Relaxed structures: GaB3N2P2

In GaB3N2P2, every P atom was replaced by As or Sb. Each began in the structure of GaB3N2P2, and the atoms and the lattice relaxed within its symmetry.

GaB3N2Sb2 (Pmm2), unstable to distortion according to a learned potential, relaxed in rVV10:
{"group": "Pmm2", "cell": {"a": 3.428, "b": 6.322, "c": 5.911}, "sites": [["B", "1b", 0, 0.5, 0.3539], ["B", "1c", 0.5, 0, 0.4826], ["B", "1d", 0.5, 0.5, 0.9937], ["Ga", "1a", 0, 0, 0.8555], ["N", "1c", 0.5, 0, 0.7153], ["N", "1d", 0.5, 0.5, 0.2336], ["Sb", "1a", 0, 0, 0.2747], ["Sb", "1b", 0, 0.5, 0.7575]]}
